Relaxed structures: HfZrN

A uniaxial stress strained HfZrN along [010]. Positive strain is tensile. Indices refer to the conventional cell of the ordered crystal (Cmmm). On the tetragonal axes of the simpler crystal in which Zr and Hf aren't told apart, [010] is of the type <110>. The atoms and the rest of the lattice relaxed, so that the only stress is the imposed one.

HfZrN (Cmmm), relaxed in r2SCAN+SOC (our DFT code):
{"group": "Cmmm", "cell": {"a": 7.522, "b": 7.666, "c": 3.274}, "sites": [["Hf", "4g", 0.2039, 0.5, 0], ["N", "2a", 0, 0, 0], ["N", "2c", 0, 0.5, 0.5], ["Zr", "4j", 0, 0.204, 0.5]]}

HfZrN (Cmmm), relaxed in vdW-DF-cx (SIESTA):
{"group": "Cmmm", "cell": {"a": 7.502, "b": 7.636, "c": 3.262}, "sites": [["Hf", "4g", 0.2048, 0.5, 0], ["N", "2a", 0, 0, 0], ["N", "2c", 0, 0.5, 0.5], ["Zr", "4j", 0, 0.2048, 0.5]]}

HfZrN (Cmmm), -2% uniaxial strain along [010], relaxed in r2SCAN (our DFT code):
{"group": "Cmmm", "cell": {"a": 7.514, "b": 7.563, "c": 3.29}, "sites": [["Hf", "4i", 0, 0.2952, 0], ["N", "2a", 0, 0, 0], ["N", "2c", 0, 0.5, 0.5], ["Zr", "4h", 0.204, 0, 0.5]]}

HfZrN (Cmmm), -2% uniaxial strain along [010], relaxed in PBEsol (our DFT code):
{"group": "Cmmm", "cell": {"a": 7.452, "b": 7.518, "c": 3.265}, "sites": [["Hf", "4i", 0, 0.2951, 0], ["N", "2a", 0, 0, 0], ["N", "2c", 0, 0.5, 0.5], ["Zr", "4h", 0.2039, 0, 0.5]]}

HfZrN (Cmmm), -2% uniaxial strain along [010], relaxed in vdW-DF-cx (SIESTA):
{"group": "Cmmm", "cell": {"a": 7.483, "b": 7.539, "c": 3.277}, "sites": [["Hf", "4i", 0, 0.2946, 0], ["N", "2a", 0, 0, 0], ["N", "2c", 0, 0.5, 0.5], ["Zr", "4h", 0.2044, 0, 0.5]]}

HfZrN (Cmmm), -1% uniaxial strain along [010], relaxed in r2SCAN (our DFT code):
{"group": "Cmmm", "cell": {"a": 7.545, "b": 7.59, "c": 3.283}, "sites": [["Hf", "4g", 0.2044, 0.5, 0], ["N", "2a", 0, 0, 0], ["N", "2c", 0, 0.5, 0.5], ["Zr", "4j", 0, 0.204, 0.5]]}

HfZrN (Cmmm), -1% uniaxial strain along [010], relaxed in PBEsol (our DFT code):
{"group": "Cmmm", "cell": {"a": 7.499, "b": 7.528, "c": 3.257}, "sites": [["Hf", "4g", 0.2045, 0.5, 0], ["N", "2a", 0, 0, 0], ["N", "2c", 0, 0.5, 0.5], ["Zr", "4j", 0, 0.204, 0.5]]}

HfZrN (Cmmm), -1% uniaxial strain along [010], relaxed in vdW-DF-cx (SIESTA):
{"group": "Cmmm", "cell": {"a": 7.522, "b": 7.559, "c": 3.269}, "sites": [["Hf", "4g", 0.2051, 0.5, 0], ["N", "2a", 0, 0, 0], ["N", "2c", 0, 0.5, 0.5], ["Zr", "4j", 0, 0.2045, 0.5]]}

HfZrN (Cmmm), +1% uniaxial strain along [010], relaxed in r2SCAN (our DFT code):
{"group": "Cmmm", "cell": {"a": 7.51, "b": 7.744, "c": 3.269}, "sites": [["Hf", "4g", 0.2036, 0.5, 0], ["N", "2a", 0, 0, 0], ["N", "2c", 0, 0.5, 0.5], ["Zr", "4j", 0, 0.204, 0.5]]}

HfZrN (Cmmm), +1% uniaxial strain along [010], relaxed in PBEsol (our DFT code):
{"group": "Cmmm", "cell": {"a": 7.467, "b": 7.68, "c": 3.243}, "sites": [["Hf", "4g", 0.2038, 0.5, 0], ["N", "2a", 0, 0, 0], ["N", "2c", 0, 0.5, 0.5], ["Zr", "4j", 0, 0.2041, 0.5]]}

HfZrN (Cmmm), +1% uniaxial strain along [010], relaxed in vdW-DF-cx (SIESTA):
{"group": "Cmmm", "cell": {"a": 7.487, "b": 7.712, "c": 3.255}, "sites": [["Hf", "4g", 0.2045, 0.5, 0], ["N", "2a", 0, 0, 0], ["N", "2c", 0, 0.5, 0.5], ["Zr", "4j", 0, 0.2048, 0.5]]}

HfZrN (Cmmm), +2% uniaxial strain along [010], relaxed in r2SCAN (our DFT code):
{"group": "Cmmm", "cell": {"a": 7.494, "b": 7.82, "c": 3.263}, "sites": [["Hf", "4g", 0.2033, 0.5, 0], ["N", "2a", 0, 0, 0], ["N", "2c", 0, 0.5, 0.5], ["Zr", "4j", 0, 0.2039, 0.5]]}

HfZrN (Cmmm), +2% uniaxial strain along [010], relaxed in PBEsol (our DFT code):
{"group": "Cmmm", "cell": {"a": 7.452, "b": 7.756, "c": 3.236}, "sites": [["Hf", "4g", 0.2036, 0.5, 0], ["N", "2a", 0, 0, 0], ["N", "2c", 0, 0.5, 0.5], ["Zr", "4j", 0, 0.2041, 0.5]]}

HfZrN (Cmmm), +2% uniaxial strain along [010], relaxed in r2SCAN+SOC (our DFT code):
{"group": "Cmmm", "cell": {"a": 7.489, "b": 7.819, "c": 3.261}, "sites": [["Hf", "4g", 0.2033, 0.5, 0], ["N", "2a", 0, 0, 0], ["N", "2c", 0, 0.5, 0.5], ["Zr", "4j", 0, 0.204, 0.5]]}

HfZrN (Cmmm), +2% uniaxial strain along [010], relaxed in vdW-DF-cx (SIESTA):
{"group": "Cmmm", "cell": {"a": 7.471, "b": 7.788, "c": 3.248}, "sites": [["Hf", "4g", 0.2042, 0.5, 0], ["N", "2a", 0, 0, 0], ["N", "2c", 0, 0.5, 0.5], ["Zr", "4j", 0, 0.2048, 0.5]]}

HfZrN (Cmmm), +2% uniaxial strain along [010], other dimensions held, relaxed in r2SCAN (our DFT code):
{"group": "Cmmm", "cell": {"a": 7.527, "b": 7.82, "c": 3.275}, "sites": [["Hf", "4g", 0.2032, 0.5, 0], ["N", "2a", 0, 0, 0], ["N", "2c", 0, 0.5, 0.5], ["Zr", "4j", 0, 0.2037, 0.5]]}

HfZrN (Cmmm), +2% uniaxial strain along [010], other dimensions held, relaxed in PBEsol (our DFT code):
{"group": "Cmmm", "cell": {"a": 7.483, "b": 7.756, "c": 3.25}, "sites": [["Hf", "4g", 0.2035, 0.5, 0], ["N", "2a", 0, 0, 0], ["N", "2c", 0, 0.5, 0.5], ["Zr", "4j", 0, 0.2039, 0.5]]}

HfZrN (Cmmm), +2% uniaxial strain along [010], other dimensions held, relaxed in vdW-DF-cx (SIESTA):
{"group": "Cmmm", "cell": {"a": 7.503, "b": 7.788, "c": 3.262}, "sites": [["Hf", "4g", 0.2041, 0.5, 0], ["N", "2a", 0, 0, 0], ["N", "2c", 0, 0.5, 0.5], ["Zr", "4j", 0, 0.2046, 0.5]]}
